Relaxed structures: Mg4Zr4Pd7Pt

In Mg4Zr4Pd7Pt, every Pt atom was replaced by Ni or Cu. Each began in the structure of Mg4Zr4Pd7Pt, and the atoms and the lattice relaxed within its symmetry.

Mg4Zr4NiPd7 (Cm), relaxed in PBEsol:
{"group": "Cm", "cell": {"a": 18.376, "b": 4.361, "c": 7.547, "beta": 114.17}, "sites": [["Mg", "2a", 0.0005, 0, 0.0006], ["Mg", "2a", 0.2518, 0, 0.2478], ["Mg", "2a", 0.2533, 0.5, 0.756], ["Mg", "2a", 0.4987, 0, 0.4994], ["Ni", "2a", 0.2936, 0, 0.9583], ["Pd", "2a", 0.0438, 0, 0.3765], ["Pd", "2a", 0.0448, 0.5, 0.8797], ["Pd", "2a", 0.2063, 0, 0.5424], ["Pd", "2a", 0.2069, 0.5, 0.0374], ["Pd", "2a", 0.294, 0.5, 0.4604], ["Pd", "2a", 0.4509, 0, 0.1183], ["Pd", "2a", 0.4557, 0.5, 0.623], ["Zr", "2a", 0.1251, 0.5, 0.2926], ["Zr", "2a", 0.1287, 0, 0.7943], ["Zr", "2a", 0.3723, 0.5, 0.1995], ["Zr", "2a", 0.3737, 0, 0.7138]]}

Mg4Zr4NiPd7 (Cm), relaxed in HSE06:
{"group": "Cm", "cell": {"a": 18.586, "b": 4.365, "c": 7.559, "beta": 113.73}, "sites": [["Mg", "2a", 0.001, 0, 0.0009], ["Mg", "2a", 0.2519, 0, 0.2474], ["Mg", "2a", 0.2529, 0.5, 0.7557], ["Mg", "2a", 0.4982, 0, 0.4996], ["Ni", "2a", 0.2935, 0, 0.9571], ["Pd", "2a", 0.044, 0, 0.3765], ["Pd", "2a", 0.045, 0.5, 0.8801], ["Pd", "2a", 0.2063, 0, 0.543], ["Pd", "2a", 0.207, 0.5, 0.0375], ["Pd", "2a", 0.294, 0.5, 0.4597], ["Pd", "2a", 0.4513, 0, 0.1192], ["Pd", "2a", 0.4553, 0.5, 0.6232], ["Zr", "2a", 0.1255, 0.5, 0.2934], ["Zr", "2a", 0.1289, 0, 0.7944], ["Zr", "2a", 0.3718, 0.5, 0.1966], ["Zr", "2a", 0.3734, 0, 0.7159]]}

Mg4Zr4CuPd7 (Cm), relaxed in PBEsol:
{"group": "Cm", "cell": {"a": 18.352, "b": 4.381, "c": 7.596, "beta": 114.41}, "sites": [["Cu", "2a", 0.2926, 0, 0.6259], ["Mg", "2a", 0.0024, 0.5, 0.5038], ["Mg", "2a", 0.2476, 0, 0.2489], ["Mg", "2a", 0.2543, 0.5, 0.7527], ["Mg", "2a", 0.4973, 0.5, 0.9959], ["Pd", "2a", 0.0444, 0, 0.7136], ["Pd", "2a", 0.045, 0.5, 0.2089], ["Pd", "2a", 0.2076, 0, 0.8693], ["Pd", "2a", 0.209, 0.5, 0.3802], ["Pd", "2a", 0.2932, 0.5, 0.127], ["Pd", "2a", 0.448, 0, 0.7805], ["Pd", "2a", 0.4572, 0.5, 0.2912], ["Zr", "2a", 0.1234, 0.5, 0.9569], ["Zr", "2a", 0.1273, 0, 0.4607], ["Zr", "2a", 0.3754, 0.5, 0.5341], ["Zr", "2a", 0.3755, 0, 0.0503]]}

Mg4Zr4CuPd7 (Cm), relaxed in HSE06:
{"group": "Cm", "cell": {"a": 18.558, "b": 4.401, "c": 7.616, "beta": 114.2}, "sites": [["Cu", "2a", 0.2926, 0, 0.9587], ["Mg", "2a", 0.0031, 0.5, 0.5014], ["Mg", "2a", 0.2469, 0, 0.246], ["Mg", "2a", 0.2536, 0.5, 0.7547], ["Mg", "2a", 0.4967, 0.5, 0.9985], ["Pd", "2a", 0.0444, 0, 0.3748], ["Pd", "2a", 0.045, 0.5, 0.8815], ["Pd", "2a", 0.2077, 0, 0.5465], ["Pd", "2a", 0.2094, 0.5, 0.0383], ["Pd", "2a", 0.2932, 0.5, 0.4589], ["Pd", "2a", 0.4479, 0, 0.1157], ["Pd", "2a", 0.4574, 0.5, 0.6236], ["Zr", "2a", 0.1233, 0.5, 0.2892], ["Zr", "2a", 0.1275, 0, 0.7944], ["Zr", "2a", 0.3755, 0, 0.6982], ["Zr", "2a", 0.3757, 0.5, 0.2195]]}
